Relaxed structures: AgCl

In AgCl, every Cl atom was replaced by F, Br or I. Each began in the structure of AgCl, and the atoms and the lattice relaxed within its symmetry.

AgBr (Fm-3m), held on the lattice of AgCl, relaxed in PBEsol (VASP):
{"group": "Fm-3m", "cell": {"a": 5.444}, "sites": [["Ag", "4a", 0, 0, 0], ["Br", "4b", 0, 0, 0.5]]}
